Computed properties of CdScSe2 (R-3m)

This crystal was built from MgScSe2 (R-3m) by replacing Mg by Cd.

Method
r2SCAN: meta-GGA DFT (our DFT code), gave the structure
HSE06: hybrid DFT (our DFT code), relaxed for itself

Computing times, on virtual CPUs of a shared AMD EPYC server
Method | k-points | One run
r2SCAN (our DFT code) | 11×11×11 | 67 s on 1 CPU
SCAN (VASP) | 11×11×11 | not given
HSE06 (our DFT code) | 9×9×9 | 34 s on 8 CPUs
HISS (our DFT code) | 9×9×9 | 39 s on 8 CPUs
One run is the wall time to compute the 4-atom cell from scratch, at fixed geometry with those k-points, plus any analysis of its bands, orbitals and charges, which differs between methods.

A machine-learned potential finds that this structure, once disturbed, distorts and gains at least 70 meV per atom. The plasma energy is the unscreened one, from the bands' slopes on the Fermi surface, which was sampled on a fine grid of its own, and not on the k-mesh. It is not the plasmon's energy, which is shifted by transitions between bands. Among metals that have been measured, Drude fits to optical data mostly come within 10% of such values for simple and noble metals. They are up to about 40% lower for transition metals and their compounds, and lower still for strongly correlated ones. The mean over directions is a root mean square, and can be far from the value in any one direction: here the values in the basal plane and along c differ by a factor of up to 1.7. The product ρλ of resistivity and mean free path follows from the Fermi surface alone, which was sampled on a fine grid of its own, and not on the k-mesh. It assumes one mean free path λ for all electrons, and gives neither ρ nor λ by itself. The smaller it is, the less resistivity a thin film's or wire's surfaces add. As a guide to real films it is rough: among metals that have been measured, fits to resistivity against thickness match it for some, and are larger for most, at times tenfold. The mean over directions is a harmonic one, and can be far from the value in any one direction: here the values in the basal plane and along c differ by a factor of up to 2.5. HSE06 tends to make a metal's bands too wide and its moments too large, so a GGA is often nearer to measurement.

Structure
The crystal is trigonal (R-3m). Its primitive cell in POSCAR format:
CdScSe2
1.0
-3.8676 0 0
1.9338 -3.3495 0
1.9338 1.1165 7.0861
Cd Sc Se
1 1 2
Direct
0 0 0
0 0.5 0.5
0.4822 0.2411 0.7233
0.5178 0.7589 0.2767

Stability
At 0 K, r2SCAN finds no imaginary vibration at the zone centre.

Properties
Formation energy (eV/atom): r2SCAN gives −1.225, HSE06 gives −1.174
Volume per atom (Å³): r2SCAN gives 22.95, HSE06 gives 23.15
Drude plasma energy (mean over directions), in eV: r2SCAN gives 3.13
Resistivity times mean free path, ρλ (mean over directions), in 10⁻¹⁶ Ω m²: r2SCAN gives 18.6

It has no band gap in r2SCAN, and the states at the Fermi level are mainly Sc d and Cd s. It has none in HSE06 or HISS either. LDA in the program Quantum ESPRESSO disagrees on the volume per atom, giving 21.28 Å³.